Crystal record: YGaN2 (R-3m)

This crystal was modelled from ScInN2 (R-3m; itself made from ScN by substitution) by replacing In by Ga, then replacing Sc by Y.

PBEsol: plane-wave DFT (VASP), gave the structure
PET-MAD-S 1.6: machine-learned potential, relaxed for itself
r2SCAN: meta-GGA DFT (VASP), at the PBEsol geometry

Computing times, on virtual CPUs of a shared server
Method | k-points | One run
PBEsol (VASP) | 14×14×14 | 2.5 min on 1 CPU
r2SCAN (VASP) | 14×14×14 | 5.5 min on 2 CPUs
PET-MAD-S 1.6 | n/a | under 1 s on 1 CPU
One run is the wall time to compute the 4-atom cell from scratch, at fixed geometry with those k-points, plus any analysis of its bands, orbitals and charges, which differs between methods.

A machine-learned potential finds that this structure, once disturbed, distorts and gains at least 121 meV per atom. In PBEsol, the valence edge lies off the points of symmetry and was only roughly located, which at times puts the hole mass 10% or more off.

The crystal is trigonal, R-3m (No. 166, hexagonal axes), with a = 3.277 Å, c = 15.232 Å. Its sites are N 6c (0, 0, 0.2574); Y 3b (0, 0, 1/2); Ga 3a (0, 0, 0). Y has 6 N at 2.34 Å; Ga has 6 N at 2.22 Å.

Band gap (eV): PBEsol gives 1.44, r2SCAN gives 2.00
Formation energy (eV/atom): PBEsol gives −0.937, PET-MAD-S 1.6 gives −1.014
Volume per atom (Å³): PBEsol gives 11.80, PET-MAD-S 1.6 gives 11.93
Bulk modulus (GPa): PET-MAD-S 1.6 gives 184
Harmonic-mean electron mass (m_e): PBEsol gives 0.404, r2SCAN gives 0.426
Harmonic-mean hole mass (m_e): PBEsol gives 0.67, r2SCAN gives 0.73
Highest TO phonon at Γ (cm⁻¹): PBEsol gives 585, PET-MAD-S 1.6 gives 625

In PBEsol the gap is indirect; the valence edge is mainly N p; the conduction edge is mainly Y d.

At 0 K, PBEsol finds no imaginary vibration at the zone centre.